Trigonal HfNb2Zr3C3N3 from first principles

This crystal was modelled from HfZrCN (P3m1; itself made from ZrN by substitution) by replacing 66.7% of the Hf by Nb in an ordered pattern.

Method
Structure relaxed by PBE in a DFT program. Relaxed separately: the machine-learned potential SevenNet-l3i5.

Computing times, on virtual CPUs of a shared Intel Xeon (Granite Rapids) server
Method | k-points | One run
PBE | 6×6×6 | 74 s on 1 CPU
SevenNet-l3i5 | n/a | under 1 s on 1 CPU
One run is the wall time to compute the 12-atom cell from scratch, at fixed geometry with those k-points, plus any analysis of its bands, orbitals and charges, which differs between methods.

The density of states is a broadened average over interpolated bands, and can be 20% or more from the value at the Fermi level itself. The formation energy's elemental references include diamond-cubic C.

Structure
The crystal is trigonal (P31m). Its primitive cell in POSCAR format:
HfNb2Zr3C3N3
1.0
0 0 5.4875
0 5.4948 0
-4.7586 -2.7474 0
C N Zr Nb Hf
3 3 3 2 1
Direct
0.5078 0.0062 0
0.5078 0.3271 0.6605
0.5078 0.6667 0.3395
0.9931 0.0035 0
0.9931 0.3298 0.6632
0.9931 0.6667 0.3368
0.2564 0.3362 0
0.2564 0.6667 0.6695
0.2564 0.9972 0.3305
0.7393 0 0.6667
0.7393 0.3333 0.3333
0.7496 0.6667 0

Stability
At 0 K, PBE finds no imaginary vibration at the zone centre. Its PBE energy of mixing from HfZrCN and NbZrCN in the P3m1 structure is +4 meV/atom.

Properties
Property | Method and value
Formation energy (eV/atom) | PBE gives −1.096, SevenNet-l3i5 gives −1.132
Volume per atom (Å³) | PBE gives 11.96, SevenNet-l3i5 gives 12.14
Bulk modulus (GPa) | PBE gives 251, SevenNet-l3i5 gives 273
Density of states within 0.4 eV of E_F (states/eV per atom) | PBE gives 0.25
Shear modulus (GPa) | PBE gives 148, SevenNet-l3i5 gives 134

It has no band gap in PBE, and the states at the Fermi level are mainly Nb d and Zr d.